Relaxed structures: SiP

Sheets with different numbers of (0001) layers were taken from layered SiP, stacked as in the bulk. Each sheet stands free in vacuum, and its atoms and in-plane lattice relaxed.

SiP (R-3m), relaxed in HSE06+D3 (VASP):
{"group": "R-3m", "cell": {"a": 3.511, "c": 23.051}, "sites": [["P", "6c", 0, 0, 0.24], ["Si", "6c", 0, 0, 0.0505]]}

SiP (R-3m), relaxed in rVV10 (our DFT code):
{"group": "R-3m", "cell": {"a": 3.567, "c": 22.822}, "sites": [["P", "6c", 0, 0, 0.2378], ["Si", "6c", 0, 0, 0.0516]]}

SiP (R-3m), relaxed in LDA (VASP):
{"group": "R-3m", "cell": {"a": 3.502, "c": 22.027}, "sites": [["P", "6c", 0, 0, 0.2349], ["Si", "6c", 0, 0, 0.0528]]}

SiP (R-3m), relaxed in vdW-DF2 (SIESTA):
{"group": "R-3m", "cell": {"a": 3.636, "c": 23.609}, "sites": [["P", "6c", 0, 0, 0.2396], ["Si", "6c", 0, 0, 0.0508]]}

A sheet of SiP (R-3m), 1 layer, relaxed in HSE06+D3 (VASP):
4
Lattice="3.5118 0 0 -1.7559 3.0413 0 0 0 17.3598" pbc="T T F"
P 0 2.028 6.526
Si 0 0 7.514
Si 0 0 9.846
P 1.756 1.014 10.834

A sheet of SiP (R-3m), 1 layer, relaxed in rVV10 (our DFT code):
4
Lattice="3.5625 0 0 -1.7813 3.0852 0 0 0 17.3598" pbc="T T F"
P 0 2.057 6.498
Si 0 0 7.502
Si 0 0 9.858
P 1.781 1.028 10.862

A sheet of SiP (R-3m), 1 layer, relaxed in r2SCAN+D3(BJ) (our DFT code):
4
Lattice="3.5209 0 0 -1.7605 3.0492 0 0 0 17.3598" pbc="T T F"
P 0 2.033 6.526
Si 0 0 7.514
Si 0 0 9.846
P 1.76 1.016 10.834

A sheet of SiP (R-3m), 1 layer, relaxed in LDA (VASP):
4
Lattice="3.4971 0 0 -1.7485 3.0286 0 0 0 17.3598" pbc="T T F"
P 0 2.019 6.513
Si 0 0 7.517
Si 0 0 9.842
P 1.749 1.01 10.847

A sheet of SiP (R-3m), 1 layer, relaxed in vdW-DF2 (SIESTA):
4
Lattice="3.6316 0 0 -1.8158 3.1451 0 0 0 17.3598" pbc="T T F"
P 0 2.097 6.465
Si 0 0 7.48
Si 0 0 9.88
P 1.816 1.048 10.895

A sheet of SiP (R-3m), 2 layers, relaxed in HSE06+D3 (VASP):
8
Lattice="3.5107 0 0 -1.7553 3.0403 0 0 0 24.9615" pbc="T T F"
P 0 2.027 6.492
Si 0 0 7.48
Si 0 0 9.811
P 1.755 1.013 10.797
P 0 0 14.164
Si 1.755 1.013 15.15
Si 1.755 1.013 17.482
P 0 2.027 18.47

A sheet of SiP (R-3m), 2 layers, relaxed in rVV10 (our DFT code):
8
Lattice="3.5648 0 0 -1.7824 3.0872 0 0 0 24.9615" pbc="T T F"
P 0 2.058 6.492
Si 0 0 7.496
Si 0 0 9.851
P 1.782 1.029 10.855
P 0 0 14.107
Si 1.782 1.029 15.111
Si 1.782 1.029 17.466
P 0 2.058 18.469

A sheet of SiP (R-3m), 2 layers, relaxed in r2SCAN+D3(BJ) (our DFT code):
8
Lattice="3.5207 0 0 -1.7603 3.049 0 0 0 24.9615" pbc="T T F"
P 0 2.033 6.549
Si 0 0 7.537
Si 0 0 9.867
P 1.76 1.016 10.853
P 0 0 14.109
Si 1.76 1.016 15.095
Si 1.76 1.016 17.425
P 0 2.033 18.412

A sheet of SiP (R-3m), 2 layers, relaxed in LDA (VASP):
8
Lattice="3.4993 0 0 -1.7497 3.0305 0 0 0 24.9615" pbc="T T F"
P 0 2.02 6.641
Si 0 0 7.644
Si 0 0 9.969
P 1.75 1.01 10.977
P 0 0 13.985
Si 1.75 1.01 14.992
Si 1.75 1.01 17.317
P 0 2.02 18.321

A sheet of SiP (R-3m), 2 layers, relaxed in vdW-DF2 (SIESTA):
8
Lattice="3.6341 0 0 -1.817 3.1472 0 0 0 24.9615" pbc="T T F"
P 0 2.098 6.335
Si 0 0 7.349
Si 0 0 9.748
P 1.817 1.049 10.762
P 0 0 14.2
Si 1.817 1.049 15.213
Si 1.817 1.049 17.613
P 0 2.098 18.627

A sheet of SiP (R-3m), 3 layers, relaxed in HSE06+D3 (VASP):
12
Lattice="3.5101 0 0 -1.755 3.0398 0 0 0 32.5633" pbc="T T F"
P 0 2.027 6.413
Si 0 0 7.402
Si 0 0 9.733
P 1.755 1.013 10.719
P 0 0 14.13
Si 1.755 1.013 15.117
Si 1.755 1.013 17.447
P 0 2.027 18.433
P 1.755 1.013 21.844
Si 0 2.027 22.831
Si 0 2.027 25.162
P 0 0 26.15

A sheet of SiP (R-3m), 3 layers, relaxed in rVV10 (our DFT code):
12
Lattice="3.5657 0 0 -1.7829 3.088 0 0 0 32.5633" pbc="T T F"
P 0 2.059 6.49
Si 0 0 7.493
Si 0 0 9.848
P 1.783 1.029 10.852
P 0 0 14.101
Si 1.783 1.029 15.105
Si 1.783 1.029 17.459
P 0 2.059 18.462
P 1.783 1.029 21.712
Si 0 2.059 22.715
Si 0 2.059 25.07
P 0 0 26.073

A sheet of SiP (R-3m), 3 layers, relaxed in r2SCAN+D3(BJ) (our DFT code):
12
Lattice="3.5205 0 0 -1.7602 3.0488 0 0 0 32.5633" pbc="T T F"
P 0 2.033 6.562
Si 0 0 7.548
Si 0 0 9.878
P 1.76 1.016 10.864
P 0 0 14.132
Si 1.76 1.016 15.117
Si 1.76 1.016 17.446
P 0 2.033 18.431
P 1.76 1.016 21.699
Si 0 2.033 22.685
Si 0 2.033 25.015
P 0 0 26.002

A sheet of SiP (R-3m), 3 layers, relaxed in LDA (VASP):
12
Lattice="3.5001 0 0 -1.7501 3.0312 0 0 0 32.5633" pbc="T T F"
P 0 2.021 6.768
Si 0 0 7.771
Si 0 0 10.095
P 1.75 1.01 11.102
P 0 0 14.113
Si 1.75 1.01 15.119
Si 1.75 1.01 17.444
P 0 2.021 18.451
P 1.75 1.01 21.461
Si 0 2.021 22.468
Si 0 2.021 24.793
P 0 0 25.795

A sheet of SiP (R-3m), 3 layers, relaxed in vdW-DF2 (SIESTA):
12
Lattice="3.6361 0 0 -1.818 3.1489 0 0 0 32.5633" pbc="T T F"
P 0 2.099 6.223
Si 0 0 7.237
Si 0 0 9.635
P 1.818 1.05 10.648
P 0 0 14.071
Si 1.818 1.05 15.083
Si 1.818 1.05 17.48
P 0 2.099 18.492
P 1.818 1.05 21.915
Si 0 2.099 22.928
Si 0 2.099 25.327
P 0 0 26.341
